Orthorhombic LaCu2Si from first principles

LaCu2Si was built from YCu2Si (Cmcm) by replacing Y by La.

VASP relaxed the cell in r2SCAN, with PBE PAW potentials (Si, Cu, La), a 500 eV cutoff, Gaussian smearing of 0.1 eV. A copy was also relaxed with PBEsol (VASP) and the machine-learned potential PET-OMAD-S.

Computing times, on virtual CPUs of a shared Intel Xeon server
Method | k-points | One run
r2SCAN (VASP) | 11×11×6 | 13 min on 16 CPUs
PBEsol (VASP) | 11×11×6 | 3.7 min on 8 CPUs
PET-OMAD-S | n/a | under 1 s on 1 CPU
One run is the wall time to compute the 8-atom cell from scratch, at fixed geometry with those k-points, plus any analysis of its bands, orbitals and charges, which differs between methods.

The density of states is a broadened average over interpolated bands, and can be 20% or more from the value at the Fermi level itself.

The crystal is orthorhombic (Cmcm). Its primitive cell in POSCAR format:
LaCu2Si
1.0
1.9942 -5.5651 0
1.9942 5.5651 0
0 0 6.6361
Si Cu La
2 4 2
Direct
0.2219 0.7781 0.25
0.7781 0.2219 0.75
0.6716 0.3284 0.0628
0.3284 0.6716 0.9372
0.3284 0.6716 0.5628
0.6716 0.3284 0.4372
0.9419 0.0581 0.25
0.0581 0.9419 0.75

At 0 K, PET-OMAD-S finds no imaginary vibration in a supercell of 64 atoms.

Method | Formation energy (eV/atom) | Volume per atom (Å³) | Bulk modulus (GPa) | Density of states at E_F (states/eV per atom)
r2SCAN | −0.391 | 18.41 | n/a | 0.54
PBEsol | −0.383 | 17.82 | n/a | 0.55
PET-OMAD-S | −0.418 | 17.74 | 88 | n/a

It has no band gap in r2SCAN.